Crystal record: Hg2CdO3 (Cmc21)

This crystal was built from Hg2ZnO3 (Cmc21) by replacing Zn by Cd.

Structure relaxed by PBEsol in the program VASP. Relaxed separately: the machine-learned potential SevenNet-l3i5 and rMS-RPBEl (VASP).

Computing times, on virtual CPUs of a shared Intel Xeon server
Method | k-points | One run
PBEsol (VASP) | 5×5×5 | 3.6 min on 1 CPU
r2SCAN (VASP) | 5×5×5 | 3.8 min on 4 CPUs
rMS-RPBEl (VASP) | 5×5×5 | 3.2 min on 6 CPUs
SevenNet-l3i5 | n/a | under 1 s on 1 CPU
One run is the wall time to compute the 12-atom cell from scratch, at fixed geometry with those k-points, plus any analysis of its bands, orbitals and charges, which differs between methods.

rMS-RPBEl is a regularised meta-GGA “made simple”, meant for molecules on metals.

Property | PBEsol | SevenNet-l3i5 | rMS-RPBEl
Formation energy (eV/atom) | −0.500 | −0.456 | −0.286
Volume per atom (Å³) | 17.12 | 17.69 | 18.02
Bulk modulus (GPa) | 86 | 81 | n/a
Shear modulus (GPa) | 6 | 15 | n/a
Debye temperature from elasticity (K) | 108 | 167 | n/a
Highest TO phonon at Γ (cm⁻¹) | 443 | 457 | n/a

It has no band gap in PBEsol. Local-orbital PBEsol in the program SIESTA has no result, as it relaxes the crystal to another structure.

At 0 K, PBEsol finds no imaginary vibration at the zone centre, though PBEsol in the program Quantum ESPRESSO finds almost no stiffness against one strain.

The crystal is orthorhombic (Cmc21). Its primitive cell in fractional coordinates:
a, b, c = 6.446, 6.446, 5.685 Å; α, β, γ = 90°, 90°, 60.41°
O 0.6565 0.3435 0.101
O 0.3435 0.6565 0.601
O 0.9935 0.332 0.595
O 0.0065 0.668 0.095
O 0.668 0.0065 0.595
O 0.332 0.9935 0.095
Cd 0.6664 0.3336 0.4915
Cd 0.3336 0.6664 0.9915
Hg 0.0007 0.3324 0.0068
Hg 0.9993 0.6676 0.5068
Hg 0.6676 0.9993 0.0068
Hg 0.3324 0.0007 0.5068

Cd has 4 O at 2.18 to 2.22 Å; Hg has 4 O at 2.23 to 2.34 Å.